Trigonal AgNS3 from first principles

This crystal was derived from AgNO3 (R3c) by replacing O by S.

How was it computed?
Structure relaxed by PBE in the program VASP. Relaxed separately: the machine-learned potential SevenNet-l3i5.

Computing times, on virtual CPUs of a shared server
Method | k-points | One run
PBE (VASP) | 6×6×6 | 3.6 min on 1 CPU
SevenNet-l3i5 | n/a | under 1 s on 1 CPU
One run is the wall time to compute the 10-atom cell from scratch, at fixed geometry with those k-points, plus any analysis of its bands, orbitals and charges, which differs between methods.

The density of states is a broadened average over interpolated bands, and can be 20% or more from the value at the Fermi level itself. The orbitals' densities at the program's own Fermi level add up to more than the PBE density of states. Two such values in three are over 10% too low, and some by half. The formation energy's elemental references include the S8 molecule.

Where are the atoms?
data_AgNS3
_symmetry_space_group_name_H-M 'R3c'
_symmetry_Int_Tables_number 161
_cell_length_a 5.767
_cell_length_b 5.767
_cell_length_c 19.767
_cell_angle_alpha 90
_cell_angle_beta 90
_cell_angle_gamma 120
loop_
_atom_site_label
_atom_site_fract_x
_atom_site_fract_y
_atom_site_fract_z
N1 0 0 0.2669
S1 0.3215 0.068 0.2672
Ag1 0 0 0.0446

What is known of its stability?
At 0 K, local-orbital PBE in the program SIESTA finds a vibration that is very soft or unstable. In PBE it is unstable against its elements.

What does the calculation predict?
Formation energy (eV/atom): PBE gives 0.403, SevenNet-l3i5 gives 0.424
Volume per atom (Å³): PBE gives 18.98, SevenNet-l3i5 gives 19.26
Density of states at E_F (states/eV per atom): PBE gives 0.39
Highest phonon at Γ (cm⁻¹): SevenNet-l3i5 gives 709

It has no band gap in PBE, and the states at the Fermi level are mainly S p. Local-orbital PBE in the program SIESTA disagrees on the formation energy, giving 0.228 eV/atom.